Relaxed structures: Hf2Ti3Mo3N8

A uniaxial stress strained Hf2Ti3Mo3N8 along [001]. Positive strain is tensile. Indices refer to the conventional cell of the ordered crystal (Pm). The atoms and the rest of the lattice relaxed, so that the only stress is the imposed one.

Hf2Ti3Mo3N8 (Pm), +0.5% uniaxial strain along [001], relaxed in PBE (VASP):
{"group": "Pm", "cell": {"a": 6.082, "b": 3.045, "c": 9.093, "beta": 90.25}, "sites": [["Hf", "1a", 0.4979, 0, 0.5187], ["Hf", "1b", 0.2516, 0.5, 0.2446], ["Mo", "1a", 0.9877, 0, 0.4741], ["Mo", "1b", 0.225, 0.5, 0.7785], ["Mo", "1b", 0.7801, 0.5, 0.7764], ["N", "1a", 0.0004, 0, 0.7076], ["N", "1a", 0.4992, 0, 0.7589], ["N", "1a", 0.5097, 0, 0.2547], ["N", "1a", 0.9957, 0, 0.2272], ["N", "1b", 0.2465, 0.5, 0.4958], ["N", "1b", 0.2526, 0.5, 0.0067], ["N", "1b", 0.7441, 0.5, 0.5011], ["N", "1b", 0.7464, 0.5, 0.0097], ["Ti", "1a", 0.507, 0, 0.9873], ["Ti", "1a", 0.9923, 0, 0.9979], ["Ti", "1b", 0.7636, 0.5, 0.261]]}

Hf2Ti3Mo3N8 (Pm), +1% uniaxial strain along [001], relaxed in PBE (VASP):
{"group": "Pm", "cell": {"a": 6.077, "b": 3.041, "c": 9.139, "beta": 90.29}, "sites": [["Hf", "1a", 0.4977, 0, 0.5195], ["Hf", "1b", 0.2523, 0.5, 0.2444], ["Mo", "1a", 0.9878, 0, 0.4736], ["Mo", "1b", 0.2241, 0.5, 0.7794], ["Mo", "1b", 0.78, 0.5, 0.7768], ["N", "1a", 0.0004, 0, 0.7068], ["N", "1a", 0.4987, 0, 0.7588], ["N", "1a", 0.5103, 0, 0.2549], ["N", "1a", 0.996, 0, 0.2273], ["N", "1b", 0.2465, 0.5, 0.4946], ["N", "1b", 0.2525, 0.5, 0.0068], ["N", "1b", 0.7441, 0.5, 0.501], ["N", "1b", 0.7465, 0.5, 0.0093], ["Ti", "1a", 0.5069, 0, 0.9866], ["Ti", "1a", 0.9924, 0, 0.9982], ["Ti", "1b", 0.7638, 0.5, 0.2619]]}

Hf2Ti3Mo3N8 (Pm), +1.5% uniaxial strain along [001], relaxed in PBE (VASP):
{"group": "Pm", "cell": {"a": 6.071, "b": 3.038, "c": 9.184, "beta": 90.32}, "sites": [["Hf", "1a", 0.4972, 0, 0.5204], ["Hf", "1b", 0.253, 0.5, 0.2442], ["Mo", "1a", 0.9877, 0, 0.4731], ["Mo", "1b", 0.2237, 0.5, 0.7805], ["Mo", "1b", 0.7803, 0.5, 0.7771], ["N", "1a", 0.0006, 0, 0.7062], ["N", "1a", 0.4984, 0, 0.7588], ["N", "1a", 0.5107, 0, 0.255], ["N", "1a", 0.9961, 0, 0.2275], ["N", "1b", 0.2464, 0.5, 0.4933], ["N", "1b", 0.2525, 0.5, 0.007], ["N", "1b", 0.744, 0.5, 0.5009], ["N", "1b", 0.7465, 0.5, 0.0087], ["Ti", "1a", 0.5066, 0, 0.986], ["Ti", "1a", 0.9925, 0, 0.9985], ["Ti", "1b", 0.7639, 0.5, 0.2629]]}

Hf2Ti3Mo3N8 (Pm), +1.5% uniaxial strain along [001], other dimensions held, relaxed in PBE (VASP):
{"group": "Pm", "cell": {"a": 6.087, "b": 3.049, "c": 9.184, "beta": 90.21}, "sites": [["Hf", "1a", 0.4969, 0, 0.52], ["Hf", "1b", 0.2528, 0.5, 0.2442], ["Mo", "1a", 0.987, 0, 0.4734], ["Mo", "1b", 0.224, 0.5, 0.7803], ["Mo", "1b", 0.7814, 0.5, 0.777], ["N", "1a", 0.0008, 0, 0.7065], ["N", "1a", 0.4987, 0, 0.7587], ["N", "1a", 0.5102, 0, 0.255], ["N", "1a", 0.9963, 0, 0.2277], ["N", "1b", 0.2462, 0.5, 0.4934], ["N", "1b", 0.2527, 0.5, 0.0069], ["N", "1b", 0.7433, 0.5, 0.5008], ["N", "1b", 0.7466, 0.5, 0.0086], ["Ti", "1a", 0.5069, 0, 0.9859], ["Ti", "1a", 0.9923, 0, 0.9986], ["Ti", "1b", 0.7641, 0.5, 0.2629]]}
